Relaxed structures: Y3PdAuAgIn3

One point defect at a time was put into Y3PdAuAgIn3: Y vacancy; N interstitial. The perfect cell has 27 atoms. Its lattice was held, and the atoms relaxed.

Y3PdAuAgIn3 (P3), relaxed in r2SCAN:
{"group": "P3", "cell": {"a": 7.852, "c": 3.785}, "sites": [["Ag", "1b", "1/3", "2/3", 0.9999], ["Au", "1c", "2/3", "1/3", 0.5], ["In", "3d", 0.0687, 0.6703, 0.5], ["Pd", "1a", 0, 0, 0.4998], ["Y", "3d", 0.3263, 0.0693, 0.0001]]}

Y3PdAuAgIn3 (P3), relaxed in PBEsol:
{"group": "P3", "cell": {"a": 7.785, "c": 3.736}, "sites": [["Ag", "1b", "1/3", "2/3", 0.0001], ["Au", "1c", "2/3", "1/3", 0.5], ["In", "3d", 0.0676, 0.3978, 0.5], ["Pd", "1a", 0, 0, 0.5001], ["Y", "3d", 0.3258, 0.2574, 0.9999]]}

Y3PdAuAgIn3 (P3), relaxed in r2SCAN+D3(BJ):
{"group": "P3", "cell": {"a": 7.814, "c": 3.755}, "sites": [["Ag", "1b", "1/3", "2/3", 0.0001], ["Au", "1c", "2/3", "1/3", 0.5], ["In", "3d", 0.0682, 0.3983, 0.5], ["Pd", "1a", 0, 0, 0.5001], ["Y", "3d", 0.3264, 0.2576, 0.9999]]}

A neutral Y vacancy in Y3PdAuAgIn3 (P3), 27-atom cell, relaxed in r2SCAN:
26
Lattice="7.8522 0 3.7851 -3.9261 6.8002 3.7851 -3.9261 -6.8002 3.7851" pbc="T T T"
Pd -0.018 0.092 1.867
In 2.774 -0.607 2.04
In -1.54 -2.226 2.17
Y -2.334 -5.135 3.785
Y 5.544 0.465 3.815
Y -2.275 0.575 3.78
Y 1.529 1.807 3.762
Y -3.196 4.567 3.797
Ag 4.052 -2.282 4.005
In -1.706 -2.234 5.422
In -4.941 -4.008 5.595
In -4.992 -0.551 5.617
In 2.729 -0.445 5.598
Au -3.932 2.218 5.646
Au -0.037 -4.617 5.717
In 2.827 -4.15 5.658
Pd -0.058 0.094 5.701
Au 3.91 2.284 5.66
In 2.049 4.561 5.708
In -1.06 2.812 5.793
Ag 3.923 -2.243 7.387
Y 0.678 -2.231 7.489
Y -2.308 0.428 7.547
Ag -3.915 -2.261 7.555
Y 1.558 1.743 7.586
Pd -0.002 -0.036 9.454

A neutral Y vacancy in Y3PdAuAgIn3 (P3), 27-atom cell, relaxed in PBEsol:
26
Lattice="7.7852 0 3.736 -3.8926 6.7422 3.736 -3.8926 -6.7422 3.736" pbc="T T T"
Pd -0.013 0.092 1.853
In 2.754 -0.595 2.027
In -1.523 -2.21 2.14
Y -2.325 -5.09 3.731
Y -2.255 0.564 3.727
Y 1.501 1.797 3.715
Y -3.162 4.535 3.749
Y 5.512 0.453 3.764
Ag 4.039 -2.264 3.962
In -1.707 -2.219 5.364
In -4.906 -3.973 5.517
In -4.947 -0.54 5.54
In 2.707 -0.433 5.514
Au -0.041 -4.576 5.637
In 2.794 -4.117 5.574
Pd -0.06 0.092 5.619
Au -3.893 2.196 5.587
Au 3.88 2.268 5.577
In 2.041 4.516 5.634
In -1.056 2.787 5.735
Ag 3.886 -2.224 7.283
Y 0.673 -2.202 7.384
Ag -3.887 -2.243 7.463
Y -2.291 0.413 7.453
Y 1.547 1.728 7.488
Pd 0 -0.038 9.326

A neutral Y vacancy in Y3PdAuAgIn3 (P3), 27-atom cell, relaxed in r2SCAN+D3(BJ):
26
Lattice="7.8145 0 3.7548 -3.9072 6.7675 3.7548 -3.9072 -6.7675 3.7548" pbc="T T T"
Pd -0.015 0.09 1.868
In 2.762 -0.605 2.04
In -1.523 -2.217 2.165
Y -2.271 0.573 3.75
Y 1.517 1.81 3.731
Y -2.332 -5.113 3.753
Y 5.523 0.461 3.783
Y -3.175 4.546 3.773
Ag 4.051 -2.272 3.986
In -1.708 -2.226 5.375
In -4.92 -3.984 5.546
In 2.713 -0.438 5.538
In 2.806 -4.132 5.599
In -4.965 -0.55 5.569
Pd -0.058 0.089 5.64
Au -3.91 2.209 5.62
Au 3.894 2.276 5.61
Au -0.038 -4.591 5.655
In 2.044 4.535 5.666
In -1.057 2.802 5.764
Ag 3.898 -2.232 7.313
Y 0.676 -2.218 7.418
Ag -3.9 -2.25 7.501
Y -2.3 0.414 7.486
Y 1.555 1.735 7.525
Pd -0.001 -0.038 9.375

A neutral N interstitial in Y3PdAuAgIn3 (P3), 27-atom cell, relaxed in r2SCAN:
28
Lattice="7.8522 0 3.7851 -3.9261 6.8002 3.7851 -3.9261 -6.8002 3.7851" pbc="T T T"
In 2.857 -0.424 1.744
Pd 0.071 -0.045 1.731
In -1.03 2.498 2.075
Y 0.549 -2.262 3.721
Y -3.075 4.551 3.703
Y -2.237 -4.614 3.777
N -1.785 -2.322 3.751
Y -2.199 -0.009 3.764
Y 5.565 0.465 3.771
Y 1.614 1.64 3.796
Ag -4.163 -2.297 4.09
In 6.081 -2.293 5.273
Au -3.841 2.231 5.479
In -1.016 2.594 5.506
In 2.939 -4.032 5.713
In 2.884 -0.596 5.703
Au 3.953 2.172 5.744
In 2.086 4.538 5.671
Au 0.077 -4.544 5.784
In -5.009 -0.313 5.849
Pd 0.069 -0.048 5.761
In -1.667 -2.268 6.018
Ag -0.136 4.493 7.439
Ag -3.915 -2.292 7.511
Y 1.52 1.685 7.549
Y -2.266 0.54 7.579
Y 0.828 -2.255 7.701
Pd 0.019 0.021 9.522

A neutral N interstitial in Y3PdAuAgIn3 (P3), 27-atom cell, relaxed in PBEsol:
28
Lattice="7.7852 0 3.736 -3.8926 6.7422 3.736 -3.8926 -6.7422 3.736" pbc="T T T"
In 2.832 -0.418 1.729
Pd 0.067 -0.042 1.695
In -1.029 2.48 2.034
Y -2.216 -4.595 3.729
N -1.771 -2.308 3.701
Y 0.545 -2.243 3.673
Y -2.17 0.004 3.715
Y 5.509 0.457 3.722
Y 1.588 1.621 3.749
Y -3.042 4.521 3.65
Ag -4.09 -2.276 4.041
In 6.028 -2.277 5.193
Au -3.812 2.212 5.385
In -1.015 2.574 5.44
In 2.913 -3.997 5.65
In 2.863 -0.587 5.636
In 2.079 4.495 5.593
Au 0.074 -4.503 5.717
Pd 0.066 -0.05 5.691
Au 3.912 2.153 5.681
In -4.966 -0.31 5.76
In -1.651 -2.251 5.956
Ag -0.136 4.454 7.339
Ag -3.889 -2.271 7.417
Y -2.25 0.538 7.483
Y 1.492 1.67 7.451
Y 0.839 -2.231 7.605
Pd 0.013 0.024 9.405

A neutral N interstitial in Y3PdAuAgIn3 (P3), 27-atom cell, relaxed in r2SCAN+D3(BJ):
28
Lattice="7.8145 0 3.7548 -3.9072 6.7675 3.7548 -3.9072 -6.7675 3.7548" pbc="T T T"
In 2.845 -0.419 1.732
Pd 0.071 -0.042 1.712
In -1.028 2.487 2.056
Y -2.23 -4.603 3.748
N -1.778 -2.312 3.72
Y 0.554 -2.252 3.69
Y -2.191 0 3.734
Y 5.532 0.461 3.74
Y -3.055 4.53 3.673
Y 1.603 1.633 3.766
Ag -4.135 -2.286 4.06
In 6.049 -2.283 5.226
Au -3.824 2.22 5.428
In -1.014 2.582 5.463
In 2.081 4.513 5.626
Au 0.077 -4.52 5.738
In 2.924 -4.01 5.669
In 2.874 -0.593 5.658
Pd 0.069 -0.049 5.714
Au 3.933 2.16 5.705
In -4.983 -0.311 5.801
In -1.659 -2.258 5.974
Ag -0.137 4.471 7.375
Ag -3.896 -2.281 7.454
Y -2.257 0.537 7.519
Y 1.507 1.677 7.488
Y 0.829 -2.244 7.641
Pd 0.018 0.024 9.451
